Relaxed structures: SrAg2GeS3Se

In SrAg2GeS3Se, a fraction x of the Ag atoms was replaced by Cu. Every composition used one cell of 8 atoms with 2 of these sites, and the atoms and the lattice relaxed.

SrAg2GeS3Se (P1), relaxed in MS0 (VASP):
8
Lattice="6.2576 0.0431 -0.0374 -1.391 6.1214 0.0425 -2.5372 -2.9344 4.9573" pbc="T T T"
Ag 0.051 0.046 0.017
Ag 1.98 2.293 0.016
Se 0.735 4.821 0.619
Ge 2.916 -0.207 2.52
S 2.284 1.916 2.451
Sr -0.937 2.782 2.491
S -1.131 -0.383 2.572
S 2.062 -1.213 4.306

SrAg2GeS3Se (P1), relaxed in HISS (our DFT code):
8
Lattice="6.2356 0.0062 0.0348 -1.4221 6.0848 -0.034 -2.4535 -2.9468 4.9304" pbc="T T T"
Ag 2.144 2.482 0.011
Ag 4.661 5.892 0.016
Se 0.738 4.784 0.574
Sr -0.919 2.748 2.437
S -1.105 -0.403 2.508
Ge 2.937 -0.246 2.542
S 2.286 1.854 2.488
S 2.12 -1.231 4.33

SrCuAgGeS3Se (P1), relaxed in MS0 (VASP):
8
Lattice="6.1716 0.1756 -0.0425 -1.2416 6.0446 0.0527 -2.5697 -2.9575 4.7988" pbc="T T T"
Ag 1.929 2.183 0.012
Cu 0.024 0.072 0.056
Se 0.737 4.92 0.549
S -1.074 -0.431 2.363
Ge 2.888 -0.125 2.445
Sr -0.849 2.747 2.373
S 2.272 2.002 2.493
S 2.121 -1.197 4.236

SrCuAgGeS3Se (P1), relaxed in HISS (our DFT code) (doubtful: this method may have relaxed the cell to another structure than the given one):
8
Lattice="6.2053 0.3125 0.0955 -1.1153 6.0537 -0.0821 -2.5381 -3.1158 4.6991" pbc="T T T"
Se 0.893 4.954 0.483
S -1.073 -0.599 2.222
Sr -0.735 2.695 2.263
Ge 2.943 -0.133 2.468
S 2.299 1.967 2.546
S 2.235 -1.17 4.273
Ag -0.129 -0.307 4.702
Cu 2.218 2.883 4.705

SrCu2GeS3Se (P1), relaxed in r2SCAN (our DFT code):
8
Lattice="6.0381 0.0614 -0.2603 -1.3258 6.0744 0.3278 -2.6358 -2.7335 4.7638" pbc="T T T"
Cu -0.132 0.166 0.599
Se 0.486 4.944 0.628
S 2.04 2.05 2.079
Ge 2.672 -0.086 2.239
Sr -1.012 2.889 2.484
S -1.13 -0.291 2.606
S 1.902 -1.118 4.081
Cu -0.299 -0.711 4.623

SrCu2GeS3Se (P1), relaxed in MS0 (VASP):
8
Lattice="6.0444 0.0696 -0.2701 -1.3182 6.1205 0.3573 -2.65 -2.737 4.7644" pbc="T T T"
Cu -0.128 0.17 0.611
Se 0.483 5.003 0.663
S 2.05 2.066 2.08
Ge 2.668 -0.065 2.239
Sr -1.012 2.915 2.499
S -1.147 -0.277 2.612
S 1.896 -1.106 4.068
Cu -0.297 -0.712 4.626
